Relaxed structures: AuPS2

One point defect at a time was put into a sheet of AuPS2: P vacancy; S-on-P antisite. The perfect cell has 32 atoms. Its lattice was held, and the atoms relaxed.

A sheet of AuPS2, relaxed in r2SCAN (VASP):
32
Lattice="11.0517 6.456 0 -11.0517 6.456 0 0 0 15.9756" pbc="T T F"
S -2.149 3.228 6.527
S 3.376 3.228 6.527
S -7.675 6.456 6.527
S -2.149 6.456 6.527
S 3.376 6.456 6.527
S 8.902 6.456 6.527
S -2.149 9.684 6.527
S 3.376 9.684 6.527
Au -5.521 3.228 7.43
Au 0.005 3.228 7.43
Au -11.047 6.456 7.43
Au -5.521 6.456 7.43
Au 0.005 6.456 7.43
Au 5.531 6.456 7.43
Au -5.521 9.684 7.43
Au 0.005 9.684 7.43
P -3.362 3.228 8.111
P 2.164 3.228 8.111
P -8.888 6.456 8.111
P -3.362 6.456 8.111
P 2.164 6.456 8.111
P 7.69 6.456 8.111
P -3.362 9.684 8.111
P 2.164 9.684 8.111
S 2.639 1.614 9.472
S -2.887 4.842 9.472
S 2.639 4.842 9.472
S 8.165 4.842 9.472
S -2.887 8.07 9.472
S 2.639 8.07 9.472
S 8.165 8.07 9.472
S 2.639 11.298 9.472

A sheet of AuPS2, relaxed in PBEsol (GPAW):
32
Lattice="11.0449 6.3871 0 -11.0449 6.3871 0 0 0 15.9756" pbc="T T F"
S -2.157 3.194 6.508
S 3.366 3.194 6.508
S -7.679 6.387 6.508
S -2.157 6.387 6.508
S 3.366 6.387 6.508
S 8.888 6.387 6.508
S -2.157 9.581 6.508
S 3.366 9.581 6.508
Au -0.01 3.194 7.428
Au 5.513 3.194 7.428
Au -5.532 6.387 7.428
Au -0.01 6.387 7.428
Au 5.513 6.387 7.428
Au 11.035 6.387 7.428
Au -0.01 9.581 7.428
Au 5.513 9.581 7.428
P -3.36 3.194 8.117
P 2.162 3.194 8.117
P -8.883 6.387 8.117
P -3.36 6.387 8.117
P 2.162 6.387 8.117
P 7.685 6.387 8.117
P -3.36 9.581 8.117
P 2.162 9.581 8.117
S 2.661 1.597 9.487
S -2.861 4.79 9.487
S 2.661 4.79 9.487
S 8.184 4.79 9.487
S -2.861 7.984 9.487
S 2.661 7.984 9.487
S 8.184 7.984 9.487
S 2.661 11.177 9.487

A neutral P vacancy in a sheet of AuPS2, 32-atom cell, spin-polarized, relaxed in r2SCAN (VASP):
31
Lattice="11.0517 6.456 0 -11.0517 6.456 0 0 0 15.9756" pbc="T T F"
S -2.471 3.227 6.389
S 3.774 6.225 6.371
S -2.009 6.596 6.415
S 3.361 2.63 6.532
S -7.58 7.026 6.457
S -2.287 9.938 6.528
S 3.209 9.894 6.546
Au -0.251 3.389 7.185
Au 5.96 6.404 7.239
Au 0.196 6.465 7.159
S 9.826 6.657 7.152
Au -5.44 6.67 7.306
Au -0.118 9.559 7.443
Au 5.447 3.216 7.496
Au -5.707 3.456 7.464
P 2.379 6.304 7.846
P -3.275 6.567 7.987
P 1.774 3.031 8.129
P -3.54 3.338 8.08
P 8.062 6.568 8.172
P 2.042 9.554 8.172
P -3.439 9.831 8.152
Au 0.496 12.234 8.479
S 2.599 4.674 9.227
S -2.82 4.955 9.33
S 2.734 7.834 9.273
S 1.771 1.507 9.409
S -2.835 8.163 9.385
S -3.03 1.786 9.532
S 8.128 4.942 9.582
S 2.162 10.993 9.615

A neutral P vacancy in a sheet of AuPS2, 32-atom cell, spin-polarized, relaxed in PBEsol (GPAW):
31
Lattice="11.0449 6.3871 0 -11.0449 6.3871 0 0 0 15.9756" pbc="T T F"
S 3.768 6.111 6.338
S -2.491 3.203 6.372
S -2.001 6.542 6.409
S 3.352 2.571 6.51
S -7.596 6.882 6.52
S -2.281 9.848 6.516
S 3.185 9.842 6.534
S 9.838 6.629 7.123
Au -0.276 3.399 7.181
Au 5.945 6.258 7.214
Au 0.197 6.415 7.174
Au -5.441 6.582 7.345
Au 5.43 3.184 7.479
Au -5.728 3.528 7.456
Au -0.132 9.408 7.45
P 2.396 6.222 7.854
P -3.256 6.511 8.012
P 1.765 2.994 8.116
P -3.554 3.326 8.083
P 8.057 6.5 8.144
P 2.038 9.441 8.183
P -3.437 9.743 8.157
Au 0.485 12.099 8.466
S 2.625 4.602 9.245
S -2.77 4.903 9.347
S 2.81 7.747 9.274
S 1.748 1.436 9.375
S -2.798 8.097 9.406
S 7.984 8.156 9.529
S 8.16 4.908 9.587
S 2.127 10.867 9.653

A neutral S-on-P antisite in a sheet of AuPS2, 32-atom cell, spin-polarized, relaxed in r2SCAN (VASP):
32
Lattice="11.0517 6.456 0 -11.0517 6.456 0 0 0 15.9756" pbc="T T F"
S 3.601 6.456 6.16
S -2.211 6.456 6.399
S 3.318 3.113 6.476
S -2.254 3.172 6.474
S -2.254 9.74 6.474
S 3.318 9.799 6.476
S 9.281 6.456 6.742
Au 0.036 6.456 7.029
S -7.793 6.456 7.138
Au 5.7 6.456 7.202
Au -0.074 3.218 7.359
Au -5.594 3.295 7.418
Au -5.594 9.617 7.418
Au -0.074 9.694 7.359
P 2.22 6.456 7.647
Au -5.538 6.456 7.653
Au -10.872 6.456 7.946
P -3.427 3.235 8.085
P 2.074 3.282 8.085
P -3.305 6.456 8.078
P 7.794 6.456 8.099
P 2.074 9.63 8.085
P -3.427 9.677 8.085
S -8.763 6.456 8.894
S 2.602 5.024 9.133
S 2.602 7.888 9.133
S -2.791 4.837 9.403
S -2.791 8.075 9.403
S 8.067 4.831 9.483
S 8.067 8.081 9.483
S 2.587 2.232 9.751
S 2.587 10.679 9.751

A neutral S-on-P antisite in a sheet of AuPS2, 32-atom cell, spin-polarized, relaxed in PBEsol (GPAW):
32
Lattice="11.0449 6.3871 0 -11.0449 6.3871 0 0 0 15.9756" pbc="T T F"
S 3.636 6.387 6.086
S 3.307 3.05 6.439
S -2.283 3.119 6.449
S -2.223 6.387 6.362
S -2.283 9.655 6.449
S 3.307 9.724 6.439
S 9.333 6.387 6.754
Au 0.028 6.387 6.969
Au 5.709 6.387 7.175
Au -0.105 3.157 7.338
S -7.821 6.387 7.264
Au -0.105 9.618 7.338
Au -5.616 3.282 7.421
Au -5.616 9.492 7.421
P 2.231 6.387 7.572
Au -5.547 6.387 7.702
Au -10.844 6.387 8.03
P -3.439 3.201 8.095
P 2.057 3.229 8.061
P -3.292 6.387 8.079
P 7.808 6.387 8.1
P 2.057 9.545 8.061
P -3.439 9.573 8.095
S 2.603 4.976 9.091
S -8.757 6.387 9.076
S 2.603 7.798 9.091
S -2.741 4.781 9.405
S -2.741 7.993 9.405
S 8.076 4.778 9.502
S 8.076 7.996 9.502
S 2.593 2.244 9.774
S 2.593 10.53 9.774
